Crystal record: K2LiFe3F12 (C2/m)

The starting structure is that of Cs2LiCr3F12 (R-3m), with Cr replaced by Fe, and Cs replaced by K.

VASP relaxed the atoms and the lattice in PBE+U, with PBE PAW potentials (Li_sv, F, K_sv, Fe_pv), a 520 eV cutoff, Gaussian smearing of 0.05 eV, U = 5.3 eV on Fe d and 4×4×4 k-points along the computed cell's own vectors. r2SCAN was run once at that geometry, with no U, from the same starting spins. The spins are collinear and spin–orbit coupling is left out, so no moment has an orbital part. An atom's moment is the part within a sphere round it, so the atoms' moments needn't add up to the cell's. In a test, such moments on V to Ni lay typically 0.2 to 0.4 μB from measured ordered moments. In a test, a search of spin orders like the one below ended with antiparallel spins for three in four known antiferromagnets, and with parallel ones for seven in eight ferromagnets.

Computing times, on virtual CPUs of a shared Intel Xeon server
Method | k-points | Work | Runs | Total CPU time
PBE+U (VASP) | 4×4×4 | 1 cell of 18 atoms, relaxed | 6 | 2.5 h
r2SCAN (VASP) | 4×4×4 | 1 cell of 18 atoms, fixed geometry | 1 | 1.8 h
A total includes any relaxation, mostly from another method's geometry, and further runs for band edges, spin states, other properties or references, whose cells and meshes can differ.

A machine-learned potential finds that the relaxed structure, once disturbed, distorts and gains about 10 meV per atom or more. The relaxed crystal lies within 0.1 Å of the higher symmetry R-3m. In a test of crystals so near a higher symmetry, about one in twenty had stopped over 1 meV per atom short of its minimum. The PBE+U formation energy is against the pure elements, each relaxed by the same method but with no U on Fe. It includes the fitted corrections of Wang et al. (2021) that the Materials Project uses: −0.462 eV for each F and −2.256 eV for each Fe. In a test on known compounds, such values lay typically 0.05 eV per atom from measured enthalpies, and over 0.18 in one case of ten. It doesn't show whether the crystal is stable against other compounds.

The crystal is monoclinic, C2/m (No. 12), with a = 12.528 Å, b = 7.456 Å, c = 7.297 Å, β = 123.7°. These and the sites are of the conventional cell, and the computed one has 18 atoms.

Element | Site | Position | Spin moment in PBE+U (μB) | Spin moment in r2SCAN (μB)
Li | 2a | 0, 0, 0 | 0.00 | 0.00
F | 8j | 0.3755, 0.3099, 0.3143 | 0.00 | 0.00
F | 8j | 0.1307, 0.2044, 0.0761 | 0.11 | 0.14
F | 4i | 0.0761, 0, 0.3370 | −0.11 | −0.13
F | 4i | 0.3174, 0, 0.0672 | 0.12 | 0.15
K | 4i | 0.6526, 0, 0.3468 | 0.00 | 0.00
Fe | 4e | 1/4, 1/4, 0 | 4.42 | 4.27
Fe | 2c | 0, 0, 1/2 | −4.40 | −4.25

Net spin moment of the 18-atom cell: PBE+U gives 5.00 μB, r2SCAN gives 5.00 μB
Formation energy: PBE+U gives −2.832 eV/atom
Volume: PBE+U gives 15.74 Å³ per atom

In PBE+U the state given has antiparallel spins that don't cancel, and a gap at the computed k-points. Its spins started with sizes of 5 μB on Fe. The crystal was first relaxed from a start with parallel spins, and one other pattern of signs was then tried at that geometry. That lay 36 meV per atom of Fe below the first state, so it was relaxed in its turn and is the one given. The first had parallel spins, with a net moment of 15.00 μB for this cell. An order that wasn't tried may lie lower. The relaxation kept the symmetry of the atoms and their starting spins. Any distortions of under 0.02 Å were then averaged out. The crystal started in the space group R-3m and ended in C2/m. That change may belong to this one state at 0 K, and need not be seen in a sample.